Crystal record: Sc4CuPd3 (P4/mmm)

Sc4CuPd3 was derived from Sc4RhPd3 (P4/mmm) by replacing Rh by Cu.

r2SCAN: meta-GGA DFT, gave the structure
PBEsol: plane-wave DFT, relaxed for itself

Computing times, on virtual CPUs of a shared AMD EPYC server
Method | k-points | One run
r2SCAN | 11×11×3 | 46 s on 1 CPU
PBEsol | 11×11×3 | 34 s on 1 CPU
HSE06 | 9×9×3 | 1.9 min on 6 CPUs
One run is the wall time to compute the 8-atom cell from scratch, at fixed geometry with those k-points, plus any analysis of its bands, orbitals and charges, which differs between methods.

The resistivity is only the part that phonons cause in a perfect, ordered crystal, by the Boltzmann equation with harmonic phonons and no thermal expansion. In tests, half of 74 compounds measured 1.1 to 2 times r2SCAN's value, or 1.2 to 2.1 times PBEsol's, in part from their defects. A quarter measured more, carbides often several times as much, and a few about a third less than was computed. The mean over directions is the inverse of the mean conductivity, and is near a polycrystal's value. The k-mesh alone can make changes of about 3% in the density of states, so its trend here is hardly resolved.

The crystal is tetragonal (P4/mmm). Its primitive cell in JSON:
{"lattice_angstrom": [[3.2843, 0.0, 0.0], [0.0, 3.2843, 0.0], [0.0, 0.0, 13.0747]], "species": ["Sc", "Sc", "Sc", "Sc", "Cu", "Pd", "Pd", "Pd"], "fractional": [[0.0, 0.0, 0.1225], [0.0, 0.0, 0.8775], [0.0, 0.0, 0.3741], [0.0, 0.0, 0.6259], [0.5, 0.5, 0.0], [0.5, 0.5, 0.5], [0.5, 0.5, 0.2497], [0.5, 0.5, 0.7503]]}

Property | Method and value
Formation energy (eV/atom) | r2SCAN gives −0.778, PBEsol gives −0.745
Volume per atom (Å³) | r2SCAN gives 17.63, PBEsol gives 17.19
Resistivity from phonons at 300 K (mean over directions), in μΩ cm | r2SCAN gives 15.5, PBEsol gives 16.6
Bulk modulus (GPa) | PBEsol gives 117

It has no band gap in r2SCAN. It has none in HSE06 either.

At 0 K, r2SCAN finds no imaginary vibration in a supercell of 256 atoms.